Crystal record: La3ScS4 (Pm-3m)

La3ScS4 was built from ScS (Fm-3m) by replacing 75% of the Sc by La in an ordered pattern.

How was it computed?
The geometry is from r2SCAN (our DFT code, 500 eV cutoff) under symmetry constraints. Values from the hybrid HSE06 (our DFT code) and PBEsol (our DFT code) follow a separate relaxation.

Computing times, on virtual CPUs of a shared AMD EPYC server
Method | k-points | One run
r2SCAN (our DFT code) | 8×8×8 | 39 s on 1 CPU
PBEsol (our DFT code) | 8×8×8 | 25 s on 1 CPU
r2SCAN-L (VASP) | 8×8×8 | not given
HSE06 (our DFT code) | 7×7×7 | 26 s on 8 CPUs
One run is the wall time to compute the 8-atom cell from scratch, at fixed geometry with those k-points, plus any analysis of its bands, orbitals and charges, which differs between methods.

The formation energy's elemental references include the S8 molecule. HSE06 tends to make a metal's bands too wide and its moments too large, so a GGA is often nearer to measurement. The density of states is a broadened average over interpolated bands, and can be 20% or more from the value at the Fermi level itself.

Where are the atoms?
The crystal is cubic (Pm-3m). Its primitive cell in JSON:
{"lattice_angstrom": [[0.0, 5.7721, 0.0], [0.0, 0.0, 5.7721], [5.7721, 0.0, 0.0]], "species": ["S", "S", "S", "S", "La", "La", "La", "Sc"], "fractional": [[0.5, 0.5, 0.5], [0.5, 0.0, 0.0], [0.0, 0.5, 0.0], [0.0, 0.0, 0.5], [0.0, 0.0, 0.0], [0.0, 0.5, 0.5], [0.5, 0.0, 0.5], [0.5, 0.5, 0.0]]}

What is known of its stability?
At 0 K, r2SCAN finds no imaginary vibration at the zone centre. Its r2SCAN energy of mixing from ScS and LaS in the Fm-3m structure is +118 meV/atom.

What does the calculation predict?
Formation energy (eV/atom): r2SCAN gives −2.261, HSE06 gives −2.159, PBEsol gives −2.082
Volume per atom (Å³): r2SCAN gives 24.04, HSE06 gives 23.64, PBEsol gives 23.06
Bulk modulus (GPa): HSE06 gives 89, PBEsol gives 91
Density of states within 0.4 eV of E_F (states/eV per atom): r2SCAN gives 0.62, HSE06 gives 0.50, PBEsol gives 0.61

It has no band gap in r2SCAN, and the states at the Fermi level are mainly La d and Sc d. It has none in HSE06 either. r2SCAN in the program GPAW has no result, as it didn't converge within the allowed steps.